Relaxed structures: CsCl

Biaxial strain was applied to CsCl in the (110) plane. Positive strain is tensile. The atoms and the rest of the lattice relaxed, so that the only stress is the imposed one.

CsCl (Pm-3m), -1.5% biaxial strain in the (110) plane, relaxed in LDA (VASP):
{"group": "Cmmm", "cell": {"a": 5.537, "b": 5.681, "c": 3.915}, "sites": [["Cl", "2c", 0, 0.5, 0.5], ["Cs", "2a", 0, 0, 0]]}

CsCl (Pm-3m), -3% biaxial strain in the (110) plane, relaxed in LDA (VASP):
{"group": "Cmmm", "cell": {"a": 5.453, "b": 5.741, "c": 3.856}, "sites": [["Cl", "2c", 0, 0.5, 0.5], ["Cs", "2a", 0, 0, 0]]}

CsCl (Pm-3m), -4.5% biaxial strain in the (110) plane, relaxed in LDA (VASP):
{"group": "Cmmm", "cell": {"a": 5.369, "b": 5.798, "c": 3.796}, "sites": [["Cl", "2c", 0, 0.5, 0.5], ["Cs", "2a", 0, 0, 0]]}

CsCl (Pm-3m), -4.5% biaxial strain in the (110) plane, other dimensions held, relaxed in LDA (VASP):
{"group": "Cmmm", "cell": {"a": 5.369, "b": 5.622, "c": 3.796}, "sites": [["Cl", "2c", 0, 0.5, 0.5], ["Cs", "2a", 0, 0, 0]]}
